Relaxed structures: W4S7Se

In W4S7Se, one Se atom in 4 was replaced by P or As. All runs used one cell of 48 atoms, in which the atoms and the lattice relaxed.

P substituting for Se in W4S7Se (P3m1), 1 in 4, relaxed in PBE+D3(BJ):
{"group": "P3m1", "cell": {"a": 6.344, "c": 24.21}, "sites": [["P", "1a", 0, 0, 0.9377], ["S", "1a", 0, 0, 0.3107], ["S", "1a", 0, 0, 0.4403], ["S", "1a", 0, 0, 0.8071], ["S", "1b", "1/3", "2/3", 0.0607], ["S", "1b", "1/3", "2/3", 0.1898], ["S", "1b", "1/3", "2/3", 0.5605], ["S", "1b", "1/3", "2/3", 0.69], ["S", "3d", 0, 0.5, 0.3107], ["S", "3d", 0.0022, 0.5011, 0.8084], ["S", "3d", 0.3313, 0.1656, 0.0604], ["S", "3d", 0.3333, 0.1666, 0.5606], ["S", "3d", 0.3335, 0.1667, 0.69], ["S", "3d", 0.3339, 0.1669, 0.1901], ["S", "3d", 0.5, 0, 0.4403], ["Se", "3d", 0.5005, 0.0009, 0.9433], ["W", "1a", 0, 0, 0.1255], ["W", "1a", 0, 0, 0.6253], ["W", "1b", "1/3", "2/3", 0.3755], ["W", "1b", "1/3", "2/3", 0.8721], ["W", "3d", 0, 0.5, 0.6253], ["W", "3d", 0.3297, 0.1648, 0.872], ["W", "3d", 0.3333, "1/6", 0.3755], ["W", "3d", 0.5002, 0.0004, 0.1251]]}

As substituting for Se in W4S7Se (P3m1), 1 in 4, relaxed in PBE+D3(BJ):
{"group": "P3m1", "cell": {"a": 6.34, "c": 24.356}, "sites": [["As", "1a", 0, 0, 0.945], ["S", "1a", 0, 0, 0.3113], ["S", "1a", 0, 0, 0.4401], ["S", "1a", 0, 0, 0.8055], ["S", "1b", "1/3", "2/3", 0.0629], ["S", "1b", "1/3", "2/3", 0.1916], ["S", "1b", "1/3", "2/3", 0.5596], ["S", "1b", "1/3", "2/3", 0.6884], ["S", "3d", 0, 0.5, 0.4401], ["S", "3d", 0.3331, 0.1665, 0.0628], ["S", "3d", 0.3333, 0.1666, 0.1917], ["S", "3d", 0.3333, 0.1667, 0.5596], ["S", "3d", 0.3334, 0.1667, 0.6884], ["S", "3d", 0.5, 0, 0.3113], ["S", "3d", 0.5002, 0.0003, 0.8069], ["Se", "3d", 0.5001, 0.0003, 0.9413], ["W", "1a", 0, 0, 0.1272], ["W", "1a", 0, 0, 0.624], ["W", "1b", "1/3", "2/3", 0.3757], ["W", "1b", "1/3", "2/3", 0.8703], ["W", "3d", 0, 0.5, 0.624], ["W", "3d", 0.3269, 0.1634, 0.8704], ["W", "3d", 0.3333, 0.1667, 0.3757], ["W", "3d", 0.5001, 0.0002, 0.1273]]}
